Relaxed structures: GaAlNP

The amount of Pb in GaAlNP was varied, by putting it in place of one Ga atom (next to 4 N) in cells of 32 and 16 atoms. In each cell the atoms and the lattice relaxed.

GaAlNP (P3m1), relaxed in MS2 (VASP):
{"group": "P3m1", "cell": {"a": 3.497, "c": 11.444}, "sites": [["Al", "1c", "2/3", "1/3", 0.0402], ["Al", "1c", "2/3", "1/3", 0.4595], ["Ga", "1a", 0, 0, 0.2482], ["Ga", "1a", 0, 0, 0.7486], ["N", "1a", 0, 0, 0.0799], ["N", "1c", "2/3", "1/3", 0.2942], ["P", "1a", 0, 0, 0.546], ["P", "1c", "2/3", "1/3", 0.8333]]}

Pb substituting for Ga (next to 4 N) in GaAlNP (P3m1), 12.5% Pb, spin-polarized, relaxed in PBEsol (VASP):
{"group": "P3m1", "cell": {"a": 7.081, "c": 11.582}, "sites": [["Al", "1a", 0, 0, 0.0476], ["Al", "1a", 0, 0, 0.4522], ["Al", "3d", 0.0005, 0.5002, 0.0333], ["Al", "3d", 0.0158, 0.5079, 0.4648], ["Ga", "1c", "2/3", "1/3", 0.7407], ["Ga", "3d", 0.164, 0.3279, 0.7506], ["Ga", "3d", 0.1737, 0.3474, 0.2469], ["N", "1a", 0, 0, 0.2881], ["N", "1c", "2/3", "1/3", 0.0632], ["N", "3d", 0.0455, 0.5228, 0.3027], ["N", "3d", 0.1677, 0.3354, 0.078], ["P", "1a", 0, 0, 0.8403], ["P", "1c", "2/3", "1/3", 0.538], ["P", "3d", 0.1615, 0.3229, 0.5511], ["P", "3d", 0.501, 0.002, 0.8286], ["Pb", "1c", "2/3", "1/3", 0.2619]]}

Pb substituting for Ga (next to 4 N) in GaAlNP (P3m1), 25% Pb, spin-polarized, relaxed in PBEsol (VASP):
16
Lattice="1.7485 -3.0285 0 -3.497 0 0 0 0 -24.612" pbc="T T T"
Al 0 -2.019 -24.574
P 0 -2.019 -22.11
Ga 0 0 -21.081
P 0 0 -18.756
Al 0 -2.019 -17.737
N 0 -2.019 -15.834
Ga 0 0 -15.33
N 0 0 -13.385
Al 0 -2.019 -12.951
P 0 -2.019 -10.569
Ga 0 0 -9.545
P 0 0 -7.251
Al 0 -2.019 -6.155
N 0 -2.019 -4.328
Pb 0 0 -3.199
N 0 0 -0.243

Pb substituting for Ga (next to 4 N) in GaAlNP (P3m1), 25% Pb, spin-polarized, relaxed in MS2 (VASP):
16
Lattice="1.7669 -3.0604 0 -3.5338 0 0 0 0 -24.1391" pbc="T T T"
Al 0 -2.04 -24.076
P 0 -2.04 -21.672
Ga 0 0 -20.709
P 0 0 -18.39
Al 0 -2.04 -17.426
N 0 -2.04 -15.54
Ga 0 0 -15.05
N 0 0 -13.133
Al 0 -2.04 -12.711
P 0 -2.04 -10.346
Ga 0 0 -9.382
P 0 0 -7.069
Al 0 -2.04 -6.054
N 0 -2.04 -4.203
Pb 0 0 -3.11
N 0 0 -0.276
